Crystal record: Zr4N4BrClI2 (Fmm2)

This crystal was modelled from Hf2N2BrI (Pmm2) by replacing Hf by Zr, then replacing 50% of the Br by Cl in an ordered pattern.

How was it computed?
VASP relaxed the cell in HSE06+D3, with PBE PAW potentials (N, Cl, Br, Zr_sv, I_GW), a 520 eV cutoff, Gaussian smearing of 0.02 eV, 25% exact exchange screened at 0.2 1/Å, and energies, forces and stresses corrected to twice the k-points along each axis by r2SCAN's change. A copy was also relaxed with r2SCAN+D3(BJ) (VASP).

Computing times, on virtual CPUs of a shared Intel Xeon server
Method | k-points | One run
HSE06+D3 (VASP) | 3×3×3 | 13 min on 16 CPUs
r2SCAN+D3(BJ) (VASP) | 5×5×5 | 4 min on 4 CPUs
DD-RSH-CAM (VASP) | 3×3×3 | 11 min on 16 CPUs
One run is the wall time to compute the 12-atom cell from scratch, at fixed geometry with those k-points, plus any analysis of its bands, orbitals and charges, which differs between methods. One run of DD-RSH-CAM (VASP) leaves out the run for its permittivity. Semilocal runs correct the energies, forces and stresses of HSE06+D3 (VASP) for a coarse k-mesh, and a single run's time leaves them out.

Spin-orbit coupling is left out of the properties listed below, though the crystal holds I. The formation energy's elemental references include the Br2 molecule and the I2 molecule. HSE06+D3 (VASP): In tests on layered crystals, this functional mostly had a layer's own lattice within 1%, but put the layers 2 to 3% too far apart. The HSE06+D3 k-mesh is coarse, which can put its gap about 0.05 eV off.

Where are the atoms?
The crystal is orthorhombic (Fmm2). Its primitive cell in extended XYZ format, in Å:
12
Lattice="-3.6404 4.0939 0 -3.6404 -4.0939 0 3.6404 0 9.2255" pbc="T T T"
N -3.64 -2.047 0.597
N -3.64 2.047 0.597
N -5.461 0 1.109
N -1.82 0 1.134
Cl 1.82 0 7.302
Br -1.82 0 7.131
I -3.64 -2.047 4.037
I -3.64 2.047 4.037
Zr 3.629 0 9.213
Zr 0.011 0 9.213
Zr -1.82 -2.052 1.731
Zr -1.82 2.052 1.731

What does the calculation predict?
Band gap (eV): HSE06+D3 gives 2.30, r2SCAN+D3(BJ) gives 1.78
Formation energy (eV/atom): r2SCAN+D3(BJ) gives −1.943
Volume per atom (Å³): HSE06+D3 gives 22.92, r2SCAN+D3(BJ) gives 22.51

In HSE06+D3 the conduction edge is mainly Zr d.

What is known of its stability?
At 0 K, the machine-learned potential MACE-MPA-0+D3(BJ) finds no imaginary vibration in a supercell of 48 atoms.